Relaxed structures: GaAlBP3

Hydrostatic pressure was applied to GaAlBP3. The atoms and the lattice relaxed at each pressure.

GaAlBP3 (P3m1), relaxed in r2SCAN (VASP):
{"group": "P3m1", "cell": {"a": 3.646, "c": 9.096}, "sites": [["Al", "1b", "1/3", "2/3", 0.3232], ["B", "1a", 0, 0, 0.0053], ["Ga", "1c", "2/3", "1/3", 0.6802], ["P", "1a", 0, 0, 0.2223], ["P", "1b", "1/3", "2/3", 0.581], ["P", "1c", "2/3", "1/3", 0.938]]}

GaAlBP3 (P3m1), relaxed in LDA (GPAW):
{"group": "P3m1", "cell": {"a": 3.615, "c": 9.073}, "sites": [["Al", "1b", "1/3", "2/3", 0.323], ["B", "1a", 0, 0, 0.0049], ["Ga", "1c", "2/3", "1/3", 0.682], ["P", "1a", 0, 0, 0.2205], ["P", "1b", "1/3", "2/3", 0.5796], ["P", "1c", "2/3", "1/3", 0.9401]]}

GaAlBP3 (P3m1), relaxed in MS1 (VASP):
{"group": "P3m1", "cell": {"a": 3.644, "c": 9.114}, "sites": [["Al", "1b", "1/3", "2/3", 0.3227], ["B", "1a", 0, 0, 0.0051], ["Ga", "1c", "2/3", "1/3", 0.6813], ["P", "1a", 0, 0, 0.2215], ["P", "1b", "1/3", "2/3", 0.5813], ["P", "1c", "2/3", "1/3", 0.9381]]}

GaAlBP3 (P3m1), relaxed in rSCAN (GPAW):
{"group": "P3m1", "cell": {"a": 3.655, "c": 9.12}, "sites": [["Al", "1b", "1/3", "2/3", 0.3226], ["B", "1a", 0, 0, 0.006], ["Ga", "1c", "2/3", "1/3", 0.6805], ["P", "1a", 0, 0, 0.2223], ["P", "1b", "1/3", "2/3", 0.5795], ["P", "1c", "2/3", "1/3", 0.9391]]}

GaAlBP3 (P3m1), at 4 GPa, relaxed in r2SCAN (VASP):
{"group": "P3m1", "cell": {"a": 3.597, "c": 9.013}, "sites": [["Al", "1b", "1/3", "2/3", 0.324], ["B", "1a", 0, 0, 0.0042], ["Ga", "1c", "2/3", "1/3", 0.6813], ["P", "1a", 0, 0, 0.2215], ["P", "1b", "1/3", "2/3", 0.5809], ["P", "1c", "2/3", "1/3", 0.9382]]}

GaAlBP3 (P3m1), at 4 GPa, relaxed in PBEsol (VASP):
{"group": "P3m1", "cell": {"a": 3.578, "c": 9.016}, "sites": [["Al", "1b", "1/3", "2/3", 0.3245], ["B", "1a", 0, 0, 0.003], ["Ga", "1c", "2/3", "1/3", 0.6827], ["P", "1a", 0, 0, 0.2196], ["P", "1b", "1/3", "2/3", 0.5812], ["P", "1c", "2/3", "1/3", 0.939]]}

GaAlBP3 (P3m1), at 4 GPa, relaxed in LDA (GPAW):
{"group": "P3m1", "cell": {"a": 3.565, "c": 8.998}, "sites": [["Al", "1b", "1/3", "2/3", 0.3237], ["B", "1a", 0, 0, 0.0038], ["Ga", "1c", "2/3", "1/3", 0.6832], ["P", "1a", 0, 0, 0.2197], ["P", "1b", "1/3", "2/3", 0.5791], ["P", "1c", "2/3", "1/3", 0.9405]]}

GaAlBP3 (P3m1), at 4 GPa, relaxed in MS1 (VASP):
{"group": "P3m1", "cell": {"a": 3.601, "c": 9.013}, "sites": [["Al", "1b", "1/3", "2/3", 0.3239], ["B", "1a", 0, 0, 0.0045], ["Ga", "1c", "2/3", "1/3", 0.6804], ["P", "1a", 0, 0, 0.2218], ["P", "1b", "1/3", "2/3", 0.5815], ["P", "1c", "2/3", "1/3", 0.938]]}

GaAlBP3 (P3m1), at 4 GPa, relaxed in rSCAN (GPAW):
{"group": "P3m1", "cell": {"a": 3.604, "c": 9.04}, "sites": [["Al", "1b", "1/3", "2/3", 0.3232], ["B", "1a", 0, 0, 0.005], ["Ga", "1c", "2/3", "1/3", 0.6816], ["P", "1a", 0, 0, 0.2216], ["P", "1b", "1/3", "2/3", 0.5791], ["P", "1c", "2/3", "1/3", 0.9394]]}

GaAlBP3 (P3m1), at 8 GPa, relaxed in r2SCAN (VASP):
{"group": "P3m1", "cell": {"a": 3.552, "c": 8.944}, "sites": [["Al", "1b", "1/3", "2/3", 0.3246], ["B", "1a", 0, 0, 0.0033], ["Ga", "1c", "2/3", "1/3", 0.6823], ["P", "1a", 0, 0, 0.2208], ["P", "1b", "1/3", "2/3", 0.5806], ["P", "1c", "2/3", "1/3", 0.9384]]}

GaAlBP3 (P3m1), at 8 GPa, relaxed in PBEsol (VASP):
{"group": "P3m1", "cell": {"a": 3.532, "c": 8.947}, "sites": [["Al", "1b", "1/3", "2/3", 0.3253], ["B", "1a", 0, 0, 0.002], ["Ga", "1c", "2/3", "1/3", 0.6838], ["P", "1a", 0, 0, 0.2188], ["P", "1b", "1/3", "2/3", 0.581], ["P", "1c", "2/3", "1/3", 0.9392]]}

GaAlBP3 (P3m1), at 8 GPa, relaxed in LDA (GPAW):
{"group": "P3m1", "cell": {"a": 3.521, "c": 8.935}, "sites": [["Al", "1b", "1/3", "2/3", 0.3243], ["B", "1a", 0, 0, 0.0029], ["Ga", "1c", "2/3", "1/3", 0.6844], ["P", "1a", 0, 0, 0.2188], ["P", "1b", "1/3", "2/3", 0.5787], ["P", "1c", "2/3", "1/3", 0.9408]]}

GaAlBP3 (P3m1), at 8 GPa, relaxed in MS1 (VASP):
{"group": "P3m1", "cell": {"a": 3.556, "c": 8.943}, "sites": [["Al", "1b", "1/3", "2/3", 0.3242], ["B", "1a", 0, 0, 0.0031], ["Ga", "1c", "2/3", "1/3", 0.6825], ["P", "1a", 0, 0, 0.2205], ["P", "1b", "1/3", "2/3", 0.5814], ["P", "1c", "2/3", "1/3", 0.9382]]}

GaAlBP3 (P3m1), at 8 GPa, relaxed in rSCAN (GPAW):
{"group": "P3m1", "cell": {"a": 3.56, "c": 8.973}, "sites": [["Al", "1b", "1/3", "2/3", 0.3238], ["B", "1a", 0, 0, 0.0041], ["Ga", "1c", "2/3", "1/3", 0.6827], ["P", "1a", 0, 0, 0.2208], ["P", "1b", "1/3", "2/3", 0.5787], ["P", "1c", "2/3", "1/3", 0.9398]]}

GaAlBP3 (P3m1), at 16 GPa, relaxed in r2SCAN (VASP):
{"group": "P3m1", "cell": {"a": 3.478, "c": 8.83}, "sites": [["Al", "1b", "1/3", "2/3", 0.3258], ["B", "1a", 0, 0, 0.0017], ["Ga", "1c", "2/3", "1/3", 0.6841], ["P", "1a", 0, 0, 0.2193], ["P", "1b", "1/3", "2/3", 0.5802], ["P", "1c", "2/3", "1/3", 0.9389]]}

GaAlBP3 (P3m1), at 16 GPa, relaxed in PBEsol (VASP):
{"group": "P3m1", "cell": {"a": 3.456, "c": 8.838}, "sites": [["Al", "1b", "1/3", "2/3", 0.3265], ["B", "1a", 0, 0, 0.0004], ["Ga", "1c", "2/3", "1/3", 0.6858], ["P", "1a", 0, 0, 0.2172], ["P", "1b", "1/3", "2/3", 0.5804], ["P", "1c", "2/3", "1/3", 0.9396]]}

GaAlBP3 (P3m1), at 16 GPa, relaxed in LDA (GPAW):
{"group": "P3m1", "cell": {"a": 3.446, "c": 8.835}, "sites": [["Al", "1b", "1/3", "2/3", 0.3254], ["B", "1a", 0, 0, 0.0015], ["Ga", "1c", "2/3", "1/3", 0.6865], ["P", "1a", 0, 0, 0.2172], ["P", "1b", "1/3", "2/3", 0.5779], ["P", "1c", "2/3", "1/3", 0.9415]]}

GaAlBP3 (P3m1), at 16 GPa, relaxed in MS1 (VASP):
{"group": "P3m1", "cell": {"a": 3.483, "c": 8.824}, "sites": [["Al", "1b", "1/3", "2/3", 0.3255], ["B", "1a", 0, 0, 0.0017], ["Ga", "1c", "2/3", "1/3", 0.6837], ["P", "1a", 0, 0, 0.2194], ["P", "1b", "1/3", "2/3", 0.5811], ["P", "1c", "2/3", "1/3", 0.9385]]}

GaAlBP3 (P3m1), at 16 GPa, relaxed in rSCAN (GPAW):
{"group": "P3m1", "cell": {"a": 3.485, "c": 8.866}, "sites": [["Al", "1b", "1/3", "2/3", 0.3249], ["B", "1a", 0, 0, 0.0027], ["Ga", "1c", "2/3", "1/3", 0.6847], ["P", "1a", 0, 0, 0.2193], ["P", "1b", "1/3", "2/3", 0.578], ["P", "1c", "2/3", "1/3", 0.9405]]}
